Crystal record: Cd5SnS4Te2 (P3m1)

Cd5SnS4Te2 was modelled from Cd5ZnS4Te2 (P3m1; itself made from CdS by substitution) by replacing Zn by Sn.

Our DFT code relaxed the cell in r2SCAN, with our DFT code's soft PAW datasets, plane waves to 500 eV, Gaussian smearing of 0.02 eV. A copy was also relaxed with the hybrid HSE06 (VASP) and PBEsol (our DFT code).

Computing times, on virtual CPUs of a shared AMD EPYC server
Method | k-points | One run
r2SCAN (our DFT code) | 7×7×1 | 62 s on 1 CPU
PBEsol (our DFT code) | 7×7×1 | 41 s on 1 CPU
LAK (VASP) | 7×7×1 | not given
HSE06 (VASP) | 4×4×1 | not given
HISS (our DFT code) | 4×4×1 | 81 s on 2 CPUs
One run is the wall time to compute the 12-atom cell from scratch, at fixed geometry with those k-points, plus any analysis of its bands, orbitals and charges, which differs between methods. Semilocal runs correct the energies, forces and stresses of HSE06 (VASP) and HISS (our DFT code) for a coarse k-mesh, and a single run's time leaves them out.

A machine-learned potential finds that this structure, once disturbed, distorts and gains at least 16 meV per atom. Spin-orbit coupling is left out of the properties listed below, though the crystal holds Te. The formation energy's elemental references include the S8 molecule. The HSE06 k-mesh is coarse, which can put its gap about 0.1 eV off.

The crystal is trigonal (P3m1). Its primitive cell in fractional coordinates:
a, b, c = 4.352, 4.352, 21.841 Å; α, β, γ = 90°, 90°, 120°
S 0 0 0.2889
S 0.6667 0.3333 0.1405
S 0 0 0.6247
S 0.6667 0.3333 0.4372
Sn 0 0 0.4899
Cd 0 0 0.1715
Cd 0.6667 0.3333 0.0236
Cd 0.6667 0.3333 0.3194
Cd 0 0 0.8412
Cd 0.6667 0.3333 0.6581
Te 0 0 0.9706
Te 0.6667 0.3333 0.7884

At 0 K, r2SCAN finds a vibration that is very soft or unstable.

Method | Band gap (eV) | Formation energy (eV/atom) | Volume per atom (Å³) | Harmonic-mean electron mass (m_e)
r2SCAN | 0.52 | −0.577 | 29.85 | 0.213
HSE06 | 0.93 | −0.531 | 29.99 | n/a
PBEsol | 0.11 | −0.429 | 29.00 | n/a

In r2SCAN the gap is direct; the valence edge is mainly Te p. The hybrid HISS in our DFT code disagrees on the band gap, giving 1.18 eV.